Relaxed structures: MgAuCu2

One point defect at a time was put into MgAuCu2: Mg vacancy; Cu vacancy; Mg-on-Au antisite. The perfect cell has 32 atoms. Its lattice was held, and the atoms relaxed.

A neutral Mg vacancy in MgAuCu2 (P4/mmm), 32-atom cell, relaxed in r2SCAN:
{"group": "I4/mmm", "cell": {"a": 7.72, "c": 15.444}, "sites": [["Au", "8f", 0.25, 0.25, 0.25], ["Au", "8h", 0.2436, 0.2436, 0], ["Cu", "16n", 0, 0.2437, 0.1231], ["Cu", "16n", 0, 0.2505, 0.376], ["Mg", "2b", 0, 0, 0.5], ["Mg", "4c", 0, 0.5, 0], ["Mg", "4d", 0, 0.5, 0.25], ["Mg", "4e", 0, 0, 0.2521]]}

A neutral Mg vacancy in MgAuCu2 (P4/mmm), 32-atom cell, relaxed in PBEsol:
{"group": "I4/mmm", "cell": {"a": 7.699, "c": 15.293}, "sites": [["Au", "8f", 0.25, 0.25, 0.25], ["Au", "8h", 0.2434, 0.2434, 0], ["Cu", "16n", 0, 0.2433, 0.123], ["Cu", "16n", 0, 0.2505, 0.3761], ["Mg", "2b", 0, 0, 0.5], ["Mg", "4c", 0, 0.5, 0], ["Mg", "4d", 0, 0.5, 0.25], ["Mg", "4e", 0, 0, 0.252]]}

A neutral Cu vacancy in MgAuCu2 (P4/mmm), 32-atom cell, relaxed in r2SCAN:
{"group": "Immm", "cell": {"a": 7.72, "b": 7.72, "c": 15.444}, "sites": [["Au", "8l", 0, 0.2536, 0.3755], ["Au", "8l", 0, 0.2574, 0.1259], ["Cu", "2b", 0, 0.5, 0.5], ["Cu", "2c", 0, 0, 0.5], ["Cu", "2d", 0, 0.5, 0], ["Cu", "4i", 0, 0, 0.2476], ["Cu", "4j", 0, 0.5, 0.2549], ["Cu", "8k", 0.25, 0.25, 0.25], ["Cu", "8n", 0.2484, 0.2357, 0.5], ["Mg", "8m", 0.2372, 0, 0.1174], ["Mg", "8m", 0.246, 0, 0.3725]]}

A neutral Cu vacancy in MgAuCu2 (P4/mmm), 32-atom cell, relaxed in PBEsol:
{"group": "Immm", "cell": {"a": 7.699, "b": 7.699, "c": 15.293}, "sites": [["Au", "8l", 0, 0.2535, 0.3755], ["Au", "8l", 0, 0.2574, 0.1258], ["Cu", "2b", 0, 0.5, 0.5], ["Cu", "2c", 0, 0, 0.5], ["Cu", "2d", 0, 0.5, 0], ["Cu", "4i", 0, 0, 0.2476], ["Cu", "4j", 0, 0.5, 0.2548], ["Cu", "8k", 0.25, 0.25, 0.25], ["Cu", "8n", 0.2484, 0.2359, 0.5], ["Mg", "8m", 0.2371, 0, 0.1172], ["Mg", "8m", 0.2462, 0, 0.3724]]}

A neutral Mg-on-Au antisite in MgAuCu2 (P4/mmm), 32-atom cell, relaxed in r2SCAN:
{"group": "I4/mmm", "cell": {"a": 7.72, "c": 15.444}, "sites": [["Au", "2a", 0, 0, 0], ["Au", "4c", 0, 0.5, 0], ["Au", "4d", 0, 0.5, 0.25], ["Au", "4e", 0, 0, 0.2548], ["Cu", "16n", 0, 0.2474, 0.1268], ["Cu", "16n", 0, 0.2538, 0.3765], ["Mg", "2b", 0, 0, 0.5], ["Mg", "8f", 0.25, 0.25, 0.25], ["Mg", "8h", 0.2434, 0.2434, 0]]}

A neutral Mg-on-Au antisite in MgAuCu2 (P4/mmm), 32-atom cell, relaxed in PBEsol:
{"group": "I4/mmm", "cell": {"a": 7.699, "c": 15.293}, "sites": [["Au", "2a", 0, 0, 0], ["Au", "4c", 0, 0.5, 0], ["Au", "4d", 0, 0.5, 0.25], ["Au", "4e", 0, 0, 0.2546], ["Cu", "16n", 0, 0.2476, 0.1267], ["Cu", "16n", 0, 0.2541, 0.3762], ["Mg", "2b", 0, 0, 0.5], ["Mg", "8f", 0.25, 0.25, 0.25], ["Mg", "8h", 0.2437, 0.2437, 0]]}
